LaYLu2O6 (P-3m1)

LaYLu2O6 was derived from LaYAl2O6 (P-3m1; itself made from YAlO3 by substitution) by replacing Al by Lu.

Method
The geometry is from LDA (VASP, 520 eV cutoff) under symmetry constraints. Single-point runs followed with the hybrid HSE06@PBE (GPAW). Values from the machine-learned potential MACE-MPA-0 follow a separate relaxation.

Computing times, on virtual CPUs of a shared server
Method | k-points | One run
LDA (VASP) | 10×10×3 | not given
HSE06@PBE (GPAW) | 5×5×2 | 5.3 min on 6 CPUs
MACE-MPA-0 | n/a | under 1 s on 1 CPU
One run is the wall time to compute the 10-atom cell from scratch, at fixed geometry with those k-points, plus any analysis of its bands, orbitals and charges, which differs between methods.

Structure
The crystal is trigonal (P-3m1). Its primitive cell in JSON:
{"lattice_angstrom": [[3.6869, 0.0, 0.0], [-1.8435, 3.193, 0.0], [0.0, 0.0, 12.5335]], "species": ["O", "O", "O", "O", "O", "O", "Lu", "Lu", "Y", "La"], "fractional": [[0.6667, 0.3333, 0.9148], [0.3333, 0.6667, 0.427], [0.3333, 0.6667, 0.0852], [0.6667, 0.3333, 0.573], [0.0, 0.0, 0.7413], [0.0, 0.0, 0.2587], [0.3333, 0.6667, 0.2571], [0.6667, 0.3333, 0.7429], [0.0, 0.0, 0.5], [0.0, 0.0, 0.0]]}

Properties
Property | Method and value
Band gap (eV) | LDA gives 3.15, HSE06@PBE gives 5.09
Formation energy (eV/atom) | LDA gives −3.853, MACE-MPA-0 gives −3.704
Volume per atom (Å³) | LDA gives 14.75, MACE-MPA-0 gives 15.48
Bulk modulus (GPa) | MACE-MPA-0 gives 139
Harmonic-mean electron mass (m_e) | LDA gives 0.430

In LDA the gap is direct; the valence edge is mainly O p and Lu f.

Stability
At 0 K, MACE-MPA-0 finds it unstable, with imaginary vibration in a supercell of 40 atoms (down to 57i cm⁻¹).